Trigonal RbCoGaF6 from first principles

This crystal was derived from RbFeGaF6 (P312) by replacing Fe by Co, then rearranging the Co and Ga atoms into a pattern of space group P-31c.

Method
The geometry is from r2SCAN (our DFT code, 500 eV cutoff) under symmetry constraints. Values from PBEsol (our DFT code) follow a separate relaxation.

Computing times, on virtual CPUs of a shared AMD EPYC server
Method | k-points | One run
r2SCAN (our DFT code) | 7×7×3 | 88 s on 2 CPUs
r2SCAN (VASP) | 7×7×3 | not given
PBEsol (our DFT code) | 7×7×3 | 99 s on 1 CPU
r2SCAN (our DFT code, second run) | 7×7×3 | 48 s on 2 CPUs
HSE06 (VASP) | 4×4×2 | not given
PBEsol+DMFT (w2dynamics) | 8×8×4 | not given
One run is the wall time to compute the 18-atom cell from scratch, at fixed geometry with those k-points, plus any analysis of its bands, orbitals and charges, which differs between methods. DMFT's k-points and times are for primitive cells, which can have fewer atoms, and one run covers its bands and all the iterations of its loop.

r2SCAN often misses the gap of magnetic compounds like this one. Bulk RbCoGaF6 (P-31c order) was computed with parallel spins. At its relaxed geometry under PBEsol, one antiparallel start ends within 15 meV per magnetic atom, so the true order is left open.

Structure
The crystal is trigonal (P-31c). Its primitive cell in POSCAR format:
RbCoGaF6
1.0
0 4.5695 2.6382
0 -4.5695 2.6382
12.1313 0 0
F Co Ga Rb
12 2 2 2
Direct
0.3982 0.0363 0.3386
0.3789 0.9978 0.8386
0.9893 0.3875 0.3386
0.0278 0.4067 0.8386
0.6382 0.6274 0.3386
0.6189 0.6467 0.8386
0.9893 0.6274 0.1614
0.0278 0.6467 0.6614
0.6382 0.0363 0.1614
0.6189 0.9978 0.6614
0.3982 0.3875 0.1614
0.3789 0.4067 0.6614
0.3419 0.6837 0.25
0.6752 0.3504 0.75
0.3419 0.6837 0.75
0.6752 0.3504 0.25
0.0085 0.0171 0
0.0085 0.0171 0.5

Properties
Method | Formation energy (eV/atom) | Spin moment per atom (μB) | Volume per atom (Å³)
r2SCAN | −2.703 | 0.33 | 16.25
PBEsol | −2.380 | 0.33 | 16.21

It has no band gap in r2SCAN. The hybrid HISS in our DFT code has no result, as its electronic state failed the program's own checks. The hybrid HSE06 in our DFT code has no result, as its electronic state failed the program's own checks. Dynamical mean-field theory (PBEsol+DMFT in w2dynamics; U = 8.1 eV and J = 0.88 eV on Co d; a static U of 12 eV on F p) describes the paramagnet at 600 K. Such results depend on U and J, and a gap is typically 0.6 eV off. The paramagnet is an insulator, whose states are 96% Co d just below the gap and 76% just above. It has a gap of about 6.1 eV and unscreened d moments of up to 2.9 μB.

Stability
At 0 K, the machine-learned potential MACE-MPA-0 finds no imaginary vibration in a supercell of 72 atoms.